Relaxed structures: PbCdTe2

One point defect at a time was put into PbCdTe2: Cd vacancy; Pb-on-Te antisite; Pb interstitial. The perfect cell has 28 atoms. Its lattice was held, and the atoms relaxed.

A neutral Cd vacancy in PbCdTe2 (R-3m), 28-atom cell, relaxed in PBE:
{"group": "R-3", "cell": {"a": 11.883, "c": 21.932}, "sites": [["Cd", "18f", 0.0509, 0.2428, 0.666], ["Pb", "3b", 0, 0, 0.5], ["Pb", "18f", 0.0414, 0.2364, 0.1681], ["Te", "6c", 0, 0, 0.2547], ["Te", "18f", 0.0496, 0.2363, 0.409], ["Te", "18f", 0.0546, 0.2486, 0.923]]}

A neutral Pb-on-Te antisite in PbCdTe2 (R-3m), 28-atom cell, relaxed in PBE:
{"group": "R3", "cell": {"a": 11.883, "c": 21.932}, "sites": [["Cd", "3a", 0, 0, 0.0013], ["Cd", "9b", 0.051, 0.2572, 0.6695], ["Cd", "9b", 0.1399, 0.712, 0.0009], ["Pb", "3a", 0, 0, 0.5022], ["Pb", "3a", 0, 0, 0.7148], ["Pb", "9b", 0.0488, 0.2382, 0.1688], ["Pb", "9b", 0.1453, 0.7157, 0.4979], ["Te", "3a", 0, 0, 0.2604], ["Te", "9b", 0.0472, 0.233, 0.4132], ["Te", "9b", 0.0482, 0.2373, 0.9255], ["Te", "9b", 0.1281, 0.7044, 0.2526], ["Te", "9b", 0.1403, 0.7074, 0.7453]]}

A neutral Pb interstitial in PbCdTe2 (R-3m), 28-atom cell, relaxed in PBE:
{"group": "R3", "cell": {"a": 11.883, "c": 21.932}, "sites": [["Cd", "3a", 0, 0, 0.1277], ["Cd", "9b", 0.0341, 0.2305, 0.6664], ["Cd", "9b", 0.1449, 0.7211, 0.9924], ["Pb", "3a", 0, 0, 0.4988], ["Pb", "3a", 0, 0, 0.9816], ["Pb", "9b", 0.0514, 0.4587, 0.8301], ["Pb", "9b", 0.1412, 0.7113, 0.4958], ["Te", "3a", 0, 0, 0.257], ["Te", "3a", 0, 0, 0.742], ["Te", "9b", 0.0478, 0.2503, 0.9152], ["Te", "9b", 0.0552, 0.2339, 0.4044], ["Te", "9b", 0.138, 0.703, 0.2557], ["Te", "9b", 0.1386, 0.7193, 0.7377]]}
